Relaxed structures: Ba2Fe2OS2F2

In Ba2Fe2OS2F2, every Fe atom was replaced by Co or Ni. Each began in the structure of Ba2Fe2OS2F2, and the atoms and the lattice relaxed within its symmetry.

Ba2Fe2OS2F2 (I4/mmm), spin-polarized, relaxed in PBEsol (Quantum ESPRESSO):
{"group": "I4/mmm", "cell": {"a": 4.043, "c": 19.072}, "sites": [["Ba", "4e", 0, 0, 0.3353], ["F", "4d", 0, 0.5, 0.25], ["Fe", "4c", 0, 0.5, 0], ["O", "2b", 0, 0, 0.5], ["S", "4e", 0, 0, 0.0842]]}
